Relaxed structures: MgZn3STe3

In MgZn3STe3, a fraction x of the Zn atoms was replaced by Hg. Every composition used one cell of 8 atoms with 3 of these sites, and the atoms and the lattice relaxed.

MgZn3STe3 (Amm2), relaxed in PBEsol (VASP):
{"group": "Amm2", "cell": {"a": 4.229, "b": 8.477, "c": 11.993}, "sites": [["Mg", "2a", 0, 0, 0.2505], ["S", "2b", 0.5, 0, 0.6254], ["Te", "2b", 0.5, 0, 0.1142], ["Te", "4d", 0, 0.2413, 0.8793], ["Zn", "2a", 0, 0, 0.7356], ["Zn", "4e", 0.5, 0.229, 0.5079]]}

MgZn3STe3 (Amm2), relaxed in PBEsol+D3 (SIESTA):
{"group": "Amm2", "cell": {"a": 4.226, "b": 8.468, "c": 11.929}, "sites": [["Mg", "2a", 0, 0, 0.2507], ["S", "2b", 0.5, 0, 0.627], ["Te", "2b", 0.5, 0, 0.1143], ["Te", "4d", 0, 0.2409, 0.8789], ["Zn", "2a", 0, 0, 0.7327], ["Zn", "4e", 0.5, 0.226, 0.5087]]}

MgZn2HgSTe3 (Amm2), relaxed in r2SCAN (GPAW):
{"group": "Amm2", "cell": {"a": 4.355, "b": 8.58, "c": 12.397}, "sites": [["Hg", "2a", 0, 0, 0.742], ["Mg", "2a", 0, 0, 0.2448], ["S", "2b", 0.5, 0, 0.6141], ["Te", "2b", 0.5, 0, 0.1135], ["Te", "4d", 0, 0.2434, 0.3858], ["Zn", "4e", 0.5, 0.2289, 0.507]]}

MgZn2HgSTe3 (Amm2), relaxed in HSE06 (VASP):
{"group": "Amm2", "cell": {"a": 4.365, "b": 8.628, "c": 12.396}, "sites": [["Hg", "2a", 0, 0, 0.7427], ["Mg", "2a", 0, 0, 0.2445], ["S", "2b", 0.5, 0, 0.6165], ["Te", "2b", 0.5, 0, 0.1137], ["Te", "4d", 0, 0.2435, 0.3841], ["Zn", "4e", 0.5, 0.2282, 0.5072]]}

MgZn2HgSTe3 (Amm2), relaxed in PBEsol+D3 (SIESTA):
{"group": "Amm2", "cell": {"a": 4.331, "b": 8.49, "c": 12.216}, "sites": [["Hg", "2a", 0, 0, 0.7365], ["Mg", "2a", 0, 0, 0.2458], ["S", "2b", 0.5, 0, 0.6184], ["Te", "2b", 0.5, 0, 0.1138], ["Te", "4d", 0, 0.2468, 0.3853], ["Zn", "4e", 0.5, 0.2261, 0.5075]]}

MgZnHg2STe3 (Amm2), relaxed in HSE06 (VASP):
{"group": "Amm2", "cell": {"a": 4.44, "b": 8.907, "c": 12.422}, "sites": [["Hg", "4e", 0.5, 0.2336, 0.5067], ["Mg", "2a", 0, 0, 0.2508], ["S", "2b", 0.5, 0, 0.6359], ["Te", "2b", 0.5, 0, 0.1273], ["Te", "4d", 0, 0.2414, 0.8677], ["Zn", "2a", 0, 0, 0.7372]]}

MgZnHg2STe3 (Amm2), relaxed in PBEsol+D3 (SIESTA):
{"group": "Amm2", "cell": {"a": 4.346, "b": 8.869, "c": 12.215}, "sites": [["Hg", "4e", 0.5, 0.2306, 0.5089], ["Mg", "2a", 0, 0, 0.2574], ["S", "2b", 0.5, 0, 0.6348], ["Te", "2b", 0.5, 0, 0.1269], ["Te", "4d", 0, 0.2353, 0.8667], ["Zn", "2a", 0, 0, 0.7296]]}

MgHg3STe3 (Amm2), relaxed in PBEsol (VASP):
{"group": "Amm2", "cell": {"a": 4.499, "b": 8.97, "c": 12.631}, "sites": [["Hg", "2a", 0, 0, 0.7387], ["Hg", "4e", 0.5, 0.2325, 0.5069], ["Mg", "2a", 0, 0, 0.2478], ["S", "2b", 0.5, 0, 0.6272], ["Te", "2b", 0.5, 0, 0.1245], ["Te", "4d", 0, 0.2487, 0.374]]}

MgHg3STe3 (Amm2), relaxed in HSE06 (VASP):
{"group": "Amm2", "cell": {"a": 4.547, "b": 9.015, "c": 12.65}, "sites": [["Hg", "2a", 0, 0, 0.7445], ["Hg", "4e", 0.5, 0.2314, 0.5066], ["Mg", "2a", 0, 0, 0.2439], ["S", "2b", 0.5, 0, 0.6284], ["Te", "2b", 0.5, 0, 0.1234], ["Te", "4d", 0, 0.2445, 0.3734]]}

MgHg3STe3 (Amm2), relaxed in PBEsol+D3 (SIESTA):
{"group": "Amm2", "cell": {"a": 4.477, "b": 8.896, "c": 12.468}, "sites": [["Hg", "2a", 0, 0, 0.7337], ["Hg", "4e", 0.5, 0.2311, 0.5073], ["Mg", "2a", 0, 0, 0.25], ["S", "2b", 0.5, 0, 0.6277], ["Te", "2b", 0.5, 0, 0.1255], ["Te", "4d", 0, 0.2485, 0.8742]]}
